Relaxed structures: Ti5Ru3

In Ti5Ru3, every Ti atom was replaced by Cr, Zr or Hf. Each began in the structure of Ti5Ru3, and the atoms and the lattice relaxed within its symmetry.

Ti5Ru3 (P4/mmm), relaxed in vdW-DF3-opt1 (Quantum ESPRESSO):
{"group": "P4/mmm", "cell": {"a": 3.054, "c": 12.574}, "sites": [["Ru", "1b", 0, 0, 0.5], ["Ru", "2h", 0.5, 0.5, 0.1221], ["Ti", "1a", 0, 0, 0], ["Ti", "2g", 0, 0, 0.2406], ["Ti", "2h", 0.5, 0.5, 0.3802]]}

Ti5Ru3 (P4/mmm), relaxed in LDA (VASP):
{"group": "P4/mmm", "cell": {"a": 3.025, "c": 12.432}, "sites": [["Ru", "1b", 0, 0, 0.5], ["Ru", "2h", 0.5, 0.5, 0.1226], ["Ti", "1a", 0, 0, 0], ["Ti", "2g", 0, 0, 0.241], ["Ti", "2h", 0.5, 0.5, 0.3801]]}

Cr5Ru3 (P4/mmm), relaxed in PBEsol (our DFT code):
{"group": "P4/mmm", "cell": {"a": 2.851, "c": 11.93}, "sites": [["Cr", "1a", 0, 0, 0], ["Cr", "2g", 0, 0, 0.2644], ["Cr", "2h", 0.5, 0.5, 0.3655], ["Ru", "1b", 0, 0, 0.5], ["Ru", "2h", 0.5, 0.5, 0.1296]]}

Cr5Ru3 (P4/mmm), relaxed in LDA (VASP):
{"group": "P4/mmm", "cell": {"a": 2.823, "c": 11.851}, "sites": [["Cr", "1a", 0, 0, 0], ["Cr", "2g", 0, 0, 0.2652], ["Cr", "2h", 0.5, 0.5, 0.3648], ["Ru", "1b", 0, 0, 0.5], ["Ru", "2h", 0.5, 0.5, 0.1297]]}

Cr5Ru3 (P4/mmm), relaxed in HSE06 (our DFT code):
{"group": "P4/mmm", "cell": {"a": 2.866, "c": 11.817}, "sites": [["Cr", "1a", 0, 0, 0], ["Cr", "2g", 0, 0, 0.2634], ["Cr", "2h", 0.5, 0.5, 0.3654], ["Ru", "1b", 0, 0, 0.5], ["Ru", "2h", 0.5, 0.5, 0.1249]]}

Zr5Ru3 (P4/mmm), relaxed in PBEsol (our DFT code):
{"group": "P4/mmm", "cell": {"a": 3.252, "c": 13.652}, "sites": [["Ru", "1b", 0, 0, 0.5], ["Ru", "2h", 0.5, 0.5, 0.1179], ["Zr", "1a", 0, 0, 0], ["Zr", "2g", 0, 0, 0.2347], ["Zr", "2h", 0.5, 0.5, 0.383]]}

Zr5Ru3 (P4/mmm), relaxed in LDA (VASP):
{"group": "P4/mmm", "cell": {"a": 3.232, "c": 13.539}, "sites": [["Ru", "1b", 0, 0, 0.5], ["Ru", "2h", 0.5, 0.5, 0.1182], ["Zr", "1a", 0, 0, 0], ["Zr", "2g", 0, 0, 0.2351], ["Zr", "2h", 0.5, 0.5, 0.3828]]}

Zr5Ru3 (P4/mmm), relaxed in HSE06 (our DFT code):
{"group": "P4/mmm", "cell": {"a": 3.266, "c": 13.844}, "sites": [["Ru", "1b", 0, 0, 0.5], ["Ru", "2h", 0.5, 0.5, 0.116], ["Zr", "1a", 0, 0, 0], ["Zr", "2g", 0, 0, 0.2335], ["Zr", "2h", 0.5, 0.5, 0.3837]]}

Hf5Ru3 (P4/mmm), relaxed in vdW-DF3-opt1 (Quantum ESPRESSO):
{"group": "P4/mmm", "cell": {"a": 3.218, "c": 13.575}, "sites": [["Hf", "1a", 0, 0, 0], ["Hf", "2g", 0, 0, 0.2353], ["Hf", "2h", 0.5, 0.5, 0.3826], ["Ru", "1b", 0, 0, 0.5], ["Ru", "2h", 0.5, 0.5, 0.1175]]}

Hf5Ru3 (P4/mmm), relaxed in LDA (VASP):
{"group": "P4/mmm", "cell": {"a": 3.191, "c": 13.424}, "sites": [["Hf", "1a", 0, 0, 0], ["Hf", "2g", 0, 0, 0.2356], ["Hf", "2h", 0.5, 0.5, 0.3825], ["Ru", "1b", 0, 0, 0.5], ["Ru", "2h", 0.5, 0.5, 0.1179]]}

Zr5Ru3 (P4/mmm), held on the lattice of Ti5Ru3, relaxed in r2SCAN (our DFT code):
{"group": "P4/mmm", "cell": {"a": 3.072, "c": 12.672}, "sites": [["Ru", "1b", 0, 0, 0.5], ["Ru", "2h", 0.5, 0.5, 0.1216], ["Zr", "1a", 0, 0, 0], ["Zr", "2g", 0, 0, 0.241], ["Zr", "2h", 0.5, 0.5, 0.3799]]}

Zr5Ru3 (P4/mmm), held on the lattice of Ti5Ru3, relaxed in PBEsol (our DFT code):
{"group": "P4/mmm", "cell": {"a": 3.05, "c": 12.552}, "sites": [["Ru", "1b", 0, 0, 0.5], ["Ru", "2h", 0.5, 0.5, 0.1225], ["Zr", "1a", 0, 0, 0], ["Zr", "2g", 0, 0, 0.2421], ["Zr", "2h", 0.5, 0.5, 0.3793]]}

Zr5Ru3 (P4/mmm), held on the lattice of Ti5Ru3, relaxed in LDA (VASP):
{"group": "P4/mmm", "cell": {"a": 3.025, "c": 12.433}, "sites": [["Ru", "1b", 0, 0, 0.5], ["Ru", "2h", 0.5, 0.5, 0.1232], ["Zr", "1a", 0, 0, 0], ["Zr", "2g", 0, 0, 0.2431], ["Zr", "2h", 0.5, 0.5, 0.3789]]}

Zr5Ru3 (P4/mmm), held on the lattice of Ti5Ru3, relaxed in HSE06 (our DFT code):
{"group": "P4/mmm", "cell": {"a": 3.058, "c": 12.662}, "sites": [["Ru", "1b", 0, 0, 0.5], ["Ru", "2h", 0.5, 0.5, 0.1209], ["Zr", "1a", 0, 0, 0], ["Zr", "2g", 0, 0, 0.2399], ["Zr", "2h", 0.5, 0.5, 0.3804]]}
